Relaxed structures: ZnGeO3

Biaxial strain was applied to ZnGeO3 in the (10-10) plane. Positive strain is tensile. Indices refer to the conventional cell of the ordered crystal (R3c). The atoms and the rest of the lattice relaxed, so that the only stress is the imposed one.

ZnGeO3 (R3c), -2% biaxial strain in the (10-10) plane, relaxed in PBE (GPAW):
{"group": "Cc", "cell": {"a": 8.953, "b": 4.99, "c": 5.262, "beta": 124.49}, "sites": [["Ge", "4a", 0.2478, 0.2491, 0.4968], ["O", "4a", 0.0036, 0.1295, 0.2815], ["O", "4a", 0.2026, 0.4306, 0.7786], ["O", "4a", 0.3242, 0.0502, 0.2815], ["Zn", "4a", 0.4744, 0.2466, 0.1693]]}

ZnGeO3 (R3c), -1% biaxial strain in the (10-10) plane, relaxed in PBE (GPAW):
{"group": "Cc", "cell": {"a": 8.884, "b": 5.041, "c": 5.286, "beta": 124.02}, "sites": [["Ge", "4a", 0.2484, 0.2495, 0.4971], ["O", "4a", 0.0038, 0.1295, 0.2821], ["O", "4a", 0.2034, 0.43, 0.7808], ["O", "4a", 0.3243, 0.05, 0.2819], ["Zn", "4a", 0.4727, 0.2484, 0.166]]}

ZnGeO3 (R3c), +1% biaxial strain in the (10-10) plane, relaxed in PBE (GPAW):
{"group": "Cc", "cell": {"a": 8.758, "b": 5.143, "c": 5.342, "beta": 123.2}, "sites": [["Ge", "4a", 0.2503, 0.2506, 0.5028], ["O", "4a", 0.175, 0.0501, 0.7163], ["O", "4a", 0.2954, 0.4288, 0.2158], ["O", "4a", 0.4958, 0.1295, 0.7168], ["Zn", "4a", 0.0309, 0.2513, 0.8405]]}

ZnGeO3 (R3c), +2% biaxial strain in the (10-10) plane, relaxed in PBE (GPAW) (doubtful):
{"group": "Cc", "cell": {"a": 8.702, "b": 5.194, "c": 5.374, "beta": 122.85}, "sites": [["Ge", "4a", 0.2497, 0.2514, 0.5032], ["O", "4a", 0.1744, 0.0504, 0.7146], ["O", "4a", 0.2949, 0.4281, 0.2142], ["O", "4a", 0.4955, 0.1294, 0.716], ["Zn", "4a", 0.0329, 0.2524, 0.8442]]}

ZnGeO3 (R3c), +2% biaxial strain in the (10-10) plane, other dimensions held, relaxed in PBE (GPAW) (doubtful):
{"group": "Cc", "cell": {"a": 8.819, "b": 5.194, "c": 5.387, "beta": 123.07}, "sites": [["Ge", "4a", 0.2505, 0.2509, 0.504], ["O", "4a", 0.1743, 0.0506, 0.7146], ["O", "4a", 0.2949, 0.4282, 0.2143], ["O", "4a", 0.4954, 0.1296, 0.7151], ["Zn", "4a", 0.0322, 0.2515, 0.8442]]}
